Relaxed structures: WMoTe4

In WMoTe4, one Te atom in 16 (next to 3 W) was replaced by As, Sb or I. All runs used one cell of 24 atoms, in which the atoms and the lattice relaxed.

As substituting for Te (next to 3 W) in WMoTe4 (P-6m2), 1 in 16, relaxed in rev-vdW-DF2 (VASP):
{"group": "P3m1", "cell": {"a": 7.065, "c": 13.806}, "sites": [["As", "1a", 0, 0, 0.8769], ["Mo", "1a", 0, 0, 0.5031], ["Mo", "3d", 0.5003, 0.0007, 0.5045], ["Te", "1a", 0, 0, 0.1318], ["Te", "1b", "1/3", "2/3", 0.3727], ["Te", "1b", "1/3", "2/3", 0.6347], ["Te", "3d", 0.3309, 0.1654, 0.6353], ["Te", "3d", 0.3343, 0.1672, 0.3722], ["Te", "3d", 0.5001, 0.0003, 0.1252], ["Te", "3d", 0.5011, 0.0021, 0.8646], ["W", "1b", "1/3", "2/3", 0.994], ["W", "3d", 0.3217, 0.1608, 0.9938]]}

Sb substituting for Te (next to 3 W) in WMoTe4 (P-6m2), 1 in 16, relaxed in rev-vdW-DF2 (VASP):
{"group": "P3m1", "cell": {"a": 7.092, "c": 13.785}, "sites": [["Mo", "1a", 0, 0, 0.5034], ["Mo", "3d", 0.5003, 0.0006, 0.5042], ["Sb", "1a", 0, 0, 0.8626], ["Te", "1a", 0, 0, 0.1277], ["Te", "1b", "1/3", "2/3", 0.3728], ["Te", "1b", "1/3", "2/3", 0.6344], ["Te", "3d", 0.0008, 0.5004, 0.1282], ["Te", "3d", 0.3315, 0.1658, 0.6348], ["Te", "3d", 0.3338, 0.1669, 0.3722], ["Te", "3d", 0.5005, 0.0009, 0.8657], ["W", "1b", "1/3", "2/3", 0.9957], ["W", "3d", 0.3325, 0.1663, 0.9961]]}

I substituting for Te (next to 3 W) in WMoTe4 (P-6m2), 1 in 16, relaxed in rev-vdW-DF2 (VASP):
{"group": "P3m1", "cell": {"a": 7.061, "c": 14.06}, "sites": [["I", "1a", 0, 0, 0.8726], ["Mo", "1a", 0, 0, 0.5], ["Mo", "3d", 0.5003, 0.0006, 0.5003], ["Te", "1a", 0, 0, 0.1258], ["Te", "1b", "1/3", "2/3", 0.3712], ["Te", "1b", "1/3", "2/3", 0.6292], ["Te", "3d", 0.0005, 0.5003, 0.132], ["Te", "3d", 0.0021, 0.5011, 0.8678], ["Te", "3d", 0.333, 0.1665, 0.6295], ["Te", "3d", 0.3334, 0.1667, 0.3707], ["W", "1b", "1/3", "2/3", 0], ["W", "3d", 0.3473, 0.1736, 0.0001]]}
